Relaxed structures: In2PAs

A uniaxial stress strained In2PAs along [100]. Positive strain is tensile. Indices refer to the conventional cell of the ordered crystal (Cm). On the cubic axes of the simpler crystal in which P and As aren't told apart, [100] is of the type <211>. The atoms and the rest of the lattice relaxed, so that the only stress is the imposed one.

In2PAs (Cm), -2% uniaxial strain along [100], relaxed in PBE (VASP):
{"group": "Cm", "cell": {"a": 21.864, "b": 4.33, "c": 7.418, "beta": 108.46}, "sites": [["As", "2a", 0.0421, 0, 0.3729], ["As", "2a", 0.0425, 0.5, 0.8774], ["As", "2a", 0.3732, 0, 0.372], ["In", "2a", 0.0006, 0.5, 0.5017], ["In", "2a", 0.1698, 0, 0.5028], ["In", "2a", 0.1709, 0.5, 0.0059], ["In", "2a", 0.3322, 0.5, 0.5054], ["In", "2a", 0.3323, 0, 0.9926], ["In", "2a", 0.4969, 0.5, 0.9963], ["P", "2a", 0.2083, 0, 0.8737], ["P", "2a", 0.2084, 0.5, 0.3765], ["P", "2a", 0.3728, 0.5, 0.8728]]}

In2PAs (Cm), -1% uniaxial strain along [100], relaxed in PBE (VASP):
{"group": "Cm", "cell": {"a": 22.087, "b": 4.313, "c": 7.426, "beta": 108.93}, "sites": [["As", "2a", 0.0424, 0, 0.3735], ["As", "2a", 0.0427, 0.5, 0.8779], ["As", "2a", 0.3735, 0, 0.3726], ["In", "2a", 0.0003, 0.5, 0.5014], ["In", "2a", 0.1695, 0, 0.5022], ["In", "2a", 0.1707, 0.5, 0.0052], ["In", "2a", 0.3319, 0.5, 0.505], ["In", "2a", 0.3321, 0, 0.9925], ["In", "2a", 0.4967, 0.5, 0.9959], ["P", "2a", 0.2086, 0, 0.8739], ["P", "2a", 0.2087, 0.5, 0.3766], ["P", "2a", 0.373, 0.5, 0.8733]]}

In2PAs (Cm), +1% uniaxial strain along [100], relaxed in PBE (VASP):
{"group": "Cm", "cell": {"a": 22.389, "b": 4.281, "c": 7.443, "beta": 108.83}, "sites": [["As", "2a", 0.0428, 0, 0.7111], ["As", "2a", 0.0431, 0.5, 0.2072], ["As", "2a", 0.3739, 0, 0.3742], ["In", "2a", 0.1691, 0, 0.8371], ["In", "2a", 0.1703, 0.5, 0.3366], ["In", "2a", 0.3313, 0.5, 0.1585], ["In", "2a", 0.3318, 0, 0.6715], ["In", "2a", 0.4962, 0.5, 0.9971], ["In", "2a", 0.4999, 0, 0.4988], ["P", "2a", 0.2091, 0.5, 0.0413], ["P", "2a", 0.2091, 0, 0.5439], ["P", "2a", 0.3734, 0.5, 0.8728]]}

In2PAs (Cm), +2% uniaxial strain along [100], relaxed in PBE (VASP):
{"group": "Cm", "cell": {"a": 22.46, "b": 4.268, "c": 7.45, "beta": 108.16}, "sites": [["As", "2a", 0.043, 0, 0.711], ["As", "2a", 0.0433, 0.5, 0.207], ["As", "2a", 0.3742, 0, 0.3741], ["In", "2a", 0.1689, 0, 0.8373], ["In", "2a", 0.1701, 0.5, 0.3368], ["In", "2a", 0.3311, 0.5, 0.1585], ["In", "2a", 0.3316, 0, 0.6714], ["In", "2a", 0.496, 0.5, 0.997], ["In", "2a", 0.4997, 0, 0.4986], ["P", "2a", 0.2092, 0.5, 0.0415], ["P", "2a", 0.2094, 0, 0.5442], ["P", "2a", 0.3736, 0.5, 0.8728]]}

In2PAs (Cm), +2% uniaxial strain along [100], other dimensions held, relaxed in PBE (VASP):
{"group": "Cm", "cell": {"a": 22.595, "b": 4.297, "c": 7.451, "beta": 108.6}, "sites": [["As", "2a", 0.043, 0, 0.7111], ["As", "2a", 0.0432, 0.5, 0.2071], ["As", "2a", 0.3742, 0, 0.3741], ["In", "2a", 0.1689, 0, 0.8371], ["In", "2a", 0.1701, 0.5, 0.3366], ["In", "2a", 0.3311, 0.5, 0.1585], ["In", "2a", 0.3316, 0, 0.6714], ["In", "2a", 0.496, 0.5, 0.9971], ["In", "2a", 0.4997, 0, 0.4988], ["P", "2a", 0.2093, 0.5, 0.0413], ["P", "2a", 0.2094, 0, 0.544], ["P", "2a", 0.3735, 0.5, 0.8728]]}
